Relaxed structures: Pd2Pt7AuAg

Biaxial strain was applied to Pd2Pt7AuAg in the (010) plane. Positive strain is tensile. Indices refer to the conventional cell of the ordered crystal (Cm). The atoms and the rest of the lattice relaxed, so that the only stress is the imposed one.

Pd2Pt7AuAg (Cm), -0.5% biaxial strain in the (010) plane, relaxed in r2SCAN (VASP):
{"group": "Cm", "cell": {"a": 14.331, "b": 3.944, "c": 6.243, "beta": 104.23}, "sites": [["Ag", "2a", 0.4998, 0.5, 0.0025], ["Au", "2a", 0.4532, 0, 0.2733], ["Pd", "2a", 0.227, 0.5, 0.6333], ["Pd", "2a", 0.2746, 0, 0.3621], ["Pt", "2a", 0.0477, 0.5, 0.7283], ["Pt", "2a", 0.0939, 0, 0.4569], ["Pt", "2a", 0.1387, 0.5, 0.1896], ["Pt", "2a", 0.1809, 0, 0.9112], ["Pt", "2a", 0.3133, 0.5, 0.0789], ["Pt", "2a", 0.3618, 0, 0.8126], ["Pt", "2a", 0.4093, 0.5, 0.5514]]}

Pd2Pt7AuAg (Cm), -0.5% biaxial strain in the (010) plane, relaxed in PBEsol (VASP):
{"group": "Cm", "cell": {"a": 14.174, "b": 3.931, "c": 6.174, "beta": 104.44}, "sites": [["Ag", "2a", 0.4998, 0.5, 0.0018], ["Au", "2a", 0.4535, 0, 0.2729], ["Pd", "2a", 0.227, 0.5, 0.6341], ["Pd", "2a", 0.274, 0, 0.3624], ["Pt", "2a", 0.0472, 0.5, 0.7283], ["Pt", "2a", 0.0937, 0, 0.4574], ["Pt", "2a", 0.1386, 0.5, 0.1883], ["Pt", "2a", 0.1813, 0, 0.911], ["Pt", "2a", 0.3141, 0.5, 0.0815], ["Pt", "2a", 0.3617, 0, 0.8127], ["Pt", "2a", 0.4089, 0.5, 0.5496]]}

Pd2Pt7AuAg (Cm), +0.5% biaxial strain in the (010) plane, relaxed in r2SCAN (VASP):
{"group": "Cm", "cell": {"a": 14.475, "b": 3.882, "c": 6.305, "beta": 104.23}, "sites": [["Ag", "2a", 0.4998, 0.5, 0.0027], ["Au", "2a", 0.4529, 0, 0.2736], ["Pd", "2a", 0.2269, 0.5, 0.6332], ["Pd", "2a", 0.2751, 0, 0.3618], ["Pt", "2a", 0.0478, 0.5, 0.7273], ["Pt", "2a", 0.0941, 0, 0.456], ["Pt", "2a", 0.139, 0.5, 0.1903], ["Pt", "2a", 0.1803, 0, 0.9113], ["Pt", "2a", 0.3131, 0.5, 0.0777], ["Pt", "2a", 0.3614, 0, 0.8126], ["Pt", "2a", 0.4095, 0.5, 0.5535]]}

Pd2Pt7AuAg (Cm), +0.5% biaxial strain in the (010) plane, relaxed in PBEsol (VASP):
{"group": "Cm", "cell": {"a": 14.316, "b": 3.873, "c": 6.236, "beta": 104.44}, "sites": [["Ag", "2a", 0.4999, 0.5, 0.0019], ["Au", "2a", 0.4534, 0, 0.2732], ["Pd", "2a", 0.2269, 0.5, 0.634], ["Pd", "2a", 0.2744, 0, 0.3622], ["Pt", "2a", 0.0473, 0.5, 0.7277], ["Pt", "2a", 0.0938, 0, 0.4569], ["Pt", "2a", 0.1389, 0.5, 0.1888], ["Pt", "2a", 0.181, 0, 0.911], ["Pt", "2a", 0.314, 0.5, 0.0806], ["Pt", "2a", 0.3614, 0, 0.8126], ["Pt", "2a", 0.409, 0.5, 0.5511]]}

Pd2Pt7AuAg (Cm), +1% biaxial strain in the (010) plane, relaxed in r2SCAN (VASP):
{"group": "Cm", "cell": {"a": 14.547, "b": 3.851, "c": 6.337, "beta": 104.23}, "sites": [["Ag", "2a", 0.4998, 0.5, 0.0027], ["Au", "2a", 0.4528, 0, 0.2739], ["Pd", "2a", 0.2268, 0.5, 0.6332], ["Pd", "2a", 0.2755, 0, 0.3618], ["Pt", "2a", 0.0479, 0.5, 0.7266], ["Pt", "2a", 0.0942, 0, 0.4555], ["Pt", "2a", 0.1392, 0.5, 0.1904], ["Pt", "2a", 0.18, 0, 0.9113], ["Pt", "2a", 0.3131, 0.5, 0.0773], ["Pt", "2a", 0.3611, 0, 0.8127], ["Pt", "2a", 0.4097, 0.5, 0.5547]]}

Pd2Pt7AuAg (Cm), +1% biaxial strain in the (010) plane, relaxed in PBEsol (VASP):
{"group": "Cm", "cell": {"a": 14.387, "b": 3.843, "c": 6.267, "beta": 104.44}, "sites": [["Ag", "2a", 0.0001, 0, 0.998], ["Au", "2a", 0.0467, 0.5, 0.7267], ["Pd", "2a", 0.2254, 0.5, 0.6378], ["Pd", "2a", 0.2732, 0, 0.366], ["Pt", "2a", 0.0909, 0, 0.448], ["Pt", "2a", 0.1387, 0.5, 0.1874], ["Pt", "2a", 0.186, 0, 0.9199], ["Pt", "2a", 0.3192, 0.5, 0.0889], ["Pt", "2a", 0.3609, 0, 0.811], ["Pt", "2a", 0.4061, 0.5, 0.5434], ["Pt", "2a", 0.4527, 0, 0.2728]]}

Pd2Pt7AuAg (Cm), +1% biaxial strain in the (010) plane, other dimensions held, relaxed in r2SCAN (VASP):
{"group": "Cm", "cell": {"a": 14.547, "b": 3.913, "c": 6.337, "beta": 104.23}, "sites": [["Ag", "2a", 0.4998, 0.5, 0.0029], ["Au", "2a", 0.4528, 0, 0.2739], ["Pd", "2a", 0.2269, 0.5, 0.633], ["Pd", "2a", 0.2752, 0, 0.3616], ["Pt", "2a", 0.048, 0.5, 0.7272], ["Pt", "2a", 0.0942, 0, 0.4563], ["Pt", "2a", 0.1391, 0.5, 0.1907], ["Pt", "2a", 0.1803, 0, 0.9113], ["Pt", "2a", 0.3128, 0.5, 0.0768], ["Pt", "2a", 0.3613, 0, 0.8124], ["Pt", "2a", 0.4096, 0.5, 0.554]]}

Pd2Pt7AuAg (Cm), +1% biaxial strain in the (010) plane, other dimensions held, relaxed in PBEsol (VASP):
{"group": "Cm", "cell": {"a": 14.387, "b": 3.902, "c": 6.267, "beta": 104.44}, "sites": [["Ag", "2a", 0.4999, 0.5, 0.0021], ["Au", "2a", 0.4533, 0, 0.2734], ["Pd", "2a", 0.2269, 0.5, 0.6339], ["Pd", "2a", 0.2745, 0, 0.362], ["Pt", "2a", 0.0474, 0.5, 0.7276], ["Pt", "2a", 0.0939, 0, 0.4572], ["Pt", "2a", 0.139, 0.5, 0.1891], ["Pt", "2a", 0.1809, 0, 0.9111], ["Pt", "2a", 0.3137, 0.5, 0.0798], ["Pt", "2a", 0.3614, 0, 0.8124], ["Pt", "2a", 0.4091, 0.5, 0.5515]]}
